Crystal record: Al2NP (Amm2)

Al2NP was derived from B2NP (Pmm2; itself made from BN by substitution) by replacing B by Al.

Method
Structure relaxed by PBE+D3(BJ) in the program VASP.

Computing times, on virtual CPUs of a shared server
Method | k-points | One run
PBE+D3(BJ) (VASP) | 11×5×6 | not given
r2SCAN+D3(BJ) (GPAW) | 11×5×6 | 4.8 min on 4 CPUs
One run is the wall time to compute the 8-atom cell from scratch, at fixed geometry with those k-points, plus any analysis of its bands, orbitals and charges, which differs between methods.

The cell's proportions changed by 75% as it relaxed. A machine-learned potential finds that this structure, once disturbed, distorts and gains at least 302 meV per atom. The density of states is a broadened average over interpolated bands, and can be 20% or more from the value at the Fermi level itself. The formation energy's elemental references include orthorhombic P.

Structure
Orthorhombic, Amm2 (No. 38), with a = 3.785 Å, b = 5.172 Å, c = 5.810 Å
Al 2b (1/2, 0, 0.039), 2a (0, 0, 0.655)
N 2b (1/2, 0, 0.724)
P 2a (0, 0, 0.248)

Properties
Method | Formation energy (eV/atom) | Volume per atom (Å³) | Density of states within 0.4 eV of E_F (states/eV per atom)
PBE+D3(BJ) | −0.465 | 14.22 | 0.05

It has no band gap in PBE+D3(BJ).